Pd2ZnAl (P4/mmm)

This crystal was derived from Pd2AuAl (P4/mmm) by replacing Au by Zn.

We optimised the atoms and lattice with plane-wave r2SCAN in our DFT code, keeping the symmetry. For comparison we relaxed it with the hybrid HSE06 (our DFT code).

Computing times, on virtual CPUs of a shared AMD EPYC server
Method | k-points | One run
r2SCAN (our DFT code) | 14×14×6 | 32 s on 1 CPU
MS-B86bl (VASP) | 14×14×6 | not given
LAK (VASP) | 14×14×6 | not given
HSE06 (our DFT code) | 11×11×5 | 22 s on 4 CPUs
One run is the wall time to compute the 4-atom cell from scratch, at fixed geometry with those k-points, plus any analysis of its bands, orbitals and charges, which differs between methods.

The plasma energy is the unscreened one, from the bands' slopes on the Fermi surface, which was sampled on a fine grid of its own, and not on the k-mesh. It is not the plasmon's energy, which is shifted by transitions between bands. Among metals that have been measured, Drude fits to optical data mostly come within 10% of such values for simple and noble metals. They are up to about 40% lower for transition metals and their compounds, and lower still for strongly correlated ones. The mean over directions is a root mean square. The product ρλ of resistivity and mean free path follows from the Fermi surface alone, which was sampled on a fine grid of its own, and not on the k-mesh. It assumes one mean free path λ for all electrons, and gives neither ρ nor λ by itself. The smaller it is, the less resistivity a thin film's or wire's surfaces add. As a guide to real films it is rough: among metals that have been measured, fits to resistivity against thickness match it for some, and are larger for most, at times tenfold. The mean over directions is a harmonic one. HSE06 tends to make a metal's bands too wide and its moments too large, so a GGA is often nearer to measurement.

The crystal is tetragonal (P4/mmm). Its primitive cell in extended XYZ format, in Å:
4
Lattice="3.0235 0 0 0 3.0235 0 0 0 6.1522" pbc="T T T"
Al 1.512 1.512 3.076
Pd 0 0 1.581
Pd 0 0 4.571
Zn 1.512 1.512 0

Property | Method and value
Formation energy (eV/atom) | r2SCAN gives −0.760, HSE06 gives −0.902
Volume per atom (Å³) | r2SCAN gives 14.06, HSE06 gives 14.21
Drude plasma energy (mean over directions), in eV | r2SCAN gives 7.48
Resistivity times mean free path, ρλ (mean over directions), in 10⁻¹⁶ Ω m² | r2SCAN gives 8.44

It has no band gap in r2SCAN. It has none in HSE06 either.

At 0 K, PBEsol in our DFT code finds an imaginary vibration in a supercell of 400 atoms, which may only come from too few k-points, though HSE06 finds no imaginary vibration at the zone centre.